Relaxed structures: B4P2AsSb

A uniaxial stress strained B4P2AsSb along [001]. Positive strain is tensile. The atoms and the rest of the lattice relaxed, so that the only stress is the imposed one.

B4P2AsSb (P-4m2), relaxed in TM (VASP):
{"group": "P-4m2", "cell": {"a": 3.347, "c": 9.551}, "sites": [["As", "1a", 0, 0, 0], ["B", "2g", 0, 0.5, 0.1264], ["B", "2g", 0, 0.5, 0.6493], ["P", "2f", 0.5, 0.5, 0.2402], ["Sb", "1d", 0, 0, 0.5]]}

B4P2AsSb (P-4m2), -1.5% uniaxial strain along [001], relaxed in r2SCAN (VASP):
{"group": "P-4m2", "cell": {"a": 3.378, "c": 9.46}, "sites": [["As", "1a", 0, 0, 0], ["B", "2g", 0, 0.5, 0.1261], ["B", "2g", 0, 0.5, 0.6486], ["P", "2f", 0.5, 0.5, 0.2403], ["Sb", "1d", 0, 0, 0.5]]}

B4P2AsSb (P-4m2), -1.5% uniaxial strain along [001], relaxed in PBEsol (Quantum ESPRESSO):
{"group": "P-4m2", "cell": {"a": 3.369, "c": 9.424}, "sites": [["As", "1a", 0, 0, 0], ["B", "2g", 0, 0.5, 0.1266], ["B", "2g", 0, 0.5, 0.6484], ["P", "2f", 0.5, 0.5, 0.2405], ["Sb", "1d", 0, 0, 0.5]]}

B4P2AsSb (P-4m2), -1.5% uniaxial strain along [001], relaxed in TM (VASP):
{"group": "P-4m2", "cell": {"a": 3.358, "c": 9.407}, "sites": [["As", "1a", 0, 0, 0], ["B", "2g", 0, 0.5, 0.1264], ["B", "2g", 0, 0.5, 0.6494], ["P", "2f", 0.5, 0.5, 0.2401], ["Sb", "1d", 0, 0, 0.5]]}

B4P2AsSb (P-4m2), -3% uniaxial strain along [001], relaxed in r2SCAN (VASP):
{"group": "P-4m2", "cell": {"a": 3.39, "c": 9.316}, "sites": [["As", "1a", 0, 0, 0], ["B", "2g", 0, 0.5, 0.1261], ["B", "2g", 0, 0.5, 0.6487], ["P", "2f", 0.5, 0.5, 0.2402], ["Sb", "1d", 0, 0, 0.5]]}

B4P2AsSb (P-4m2), -3% uniaxial strain along [001], relaxed in PBEsol (Quantum ESPRESSO):
{"group": "P-4m2", "cell": {"a": 3.381, "c": 9.281}, "sites": [["As", "1a", 0, 0, 0], ["B", "2g", 0, 0.5, 0.1266], ["B", "2g", 0, 0.5, 0.6486], ["P", "2f", 0.5, 0.5, 0.2404], ["Sb", "1d", 0, 0, 0.5]]}

B4P2AsSb (P-4m2), -3% uniaxial strain along [001], relaxed in TM (VASP):
{"group": "P-4m2", "cell": {"a": 3.371, "c": 9.264}, "sites": [["As", "1a", 0, 0, 0], ["B", "2g", 0, 0.5, 0.1264], ["B", "2g", 0, 0.5, 0.6497], ["P", "2f", 0.5, 0.5, 0.24], ["Sb", "1d", 0, 0, 0.5]]}

B4P2AsSb (P-4m2), -4.5% uniaxial strain along [001], relaxed in r2SCAN (VASP):
{"group": "P-4m2", "cell": {"a": 3.402, "c": 9.172}, "sites": [["As", "1a", 0, 0, 0], ["B", "2g", 0, 0.5, 0.1261], ["B", "2g", 0, 0.5, 0.6489], ["P", "2f", 0.5, 0.5, 0.2401], ["Sb", "1d", 0, 0, 0.5]]}

B4P2AsSb (P-4m2), -4.5% uniaxial strain along [001], relaxed in PBEsol (Quantum ESPRESSO):
{"group": "P-4m2", "cell": {"a": 3.395, "c": 9.137}, "sites": [["As", "1a", 0, 0, 0], ["B", "2g", 0, 0.5, 0.1267], ["B", "2g", 0, 0.5, 0.6488], ["P", "2f", 0.5, 0.5, 0.2403], ["Sb", "1d", 0, 0, 0.5]]}

B4P2AsSb (P-4m2), -4.5% uniaxial strain along [001], relaxed in TM (VASP):
{"group": "P-4m2", "cell": {"a": 3.385, "c": 9.121}, "sites": [["As", "1a", 0, 0, 0], ["B", "2g", 0, 0.5, 0.1264], ["B", "2g", 0, 0.5, 0.6499], ["P", "2f", 0.5, 0.5, 0.2398], ["Sb", "1d", 0, 0, 0.5]]}

B4P2AsSb (P-4m2), -4.5% uniaxial strain along [001], other dimensions held, relaxed in r2SCAN (VASP):
{"group": "P-4m2", "cell": {"a": 3.368, "c": 9.172}, "sites": [["As", "1a", 0, 0, 0], ["B", "2g", 0, 0.5, 0.1262], ["B", "2g", 0, 0.5, 0.6492], ["P", "2f", 0.5, 0.5, 0.2401], ["Sb", "1d", 0, 0, 0.5]]}

B4P2AsSb (P-4m2), -4.5% uniaxial strain along [001], other dimensions held, relaxed in PBEsol (Quantum ESPRESSO):
{"group": "P-4m2", "cell": {"a": 3.358, "c": 9.137}, "sites": [["As", "1a", 0, 0, 0], ["B", "2g", 0, 0.5, 0.1267], ["B", "2g", 0, 0.5, 0.649], ["P", "2f", 0.5, 0.5, 0.2402], ["Sb", "1d", 0, 0, 0.5]]}

B4P2AsSb (P-4m2), -4.5% uniaxial strain along [001], other dimensions held, relaxed in TM (VASP):
{"group": "P-4m2", "cell": {"a": 3.347, "c": 9.121}, "sites": [["As", "1a", 0, 0, 0], ["B", "2g", 0, 0.5, 0.1265], ["B", "2g", 0, 0.5, 0.6502], ["P", "2f", 0.5, 0.5, 0.2398], ["Sb", "1d", 0, 0, 0.5]]}
